Crystal record: CuPt2O3 (I4/mmm)

This crystal was modelled from CuNi2O3 (Cmmm; itself made from MnFe2O3 by substitution) by rearranging the Ni and Cu atoms into a pattern of space group I4/mmm, then replacing Ni by Pt.

PBE: plane-wave DFT (VASP), gave the structure

Computing times, on virtual CPUs of a shared server
Method | k-points | One run
PBE (VASP) | 12×12×12 | 2.1 min on 1 CPU
One run is the wall time to compute the 6-atom cell from scratch, at fixed geometry with those k-points, plus any analysis of its bands, orbitals and charges, which differs between methods.

A machine-learned potential finds that this structure, once disturbed, distorts and gains at least 418 meV per atom. The density of states is a broadened average over interpolated bands, and can be 20% or more from the value at the Fermi level itself.

The crystal is tetragonal (I4/mmm). Its primitive cell in fractional coordinates:
a, b, c = 3.24, 3.24, 7.056 Å; α, β, γ = 103.27°, 103.27°, 90°
O 0.8161 0.8161 0.6322
O 0.1811 0.1811 0.3621
O 0.4986 0.4986 0.9972
Pt 0.3378 0.3378 0.6756
Pt 0.6594 0.6594 0.3187
Cu 0.9986 0.9986 0.9972

Property | PBE
Formation energy (eV/atom) | 0.177
Volume per atom (Å³) | 11.68
Density of states at E_F (states/eV per atom) | 0.58

It has no band gap in PBE, and the states at the Fermi level are mainly Pt d, O p and Cu d. The machine-learned potential SevenNet-0 has no result, as it relaxes the crystal to another structure.

In PBE it is unstable against its elements.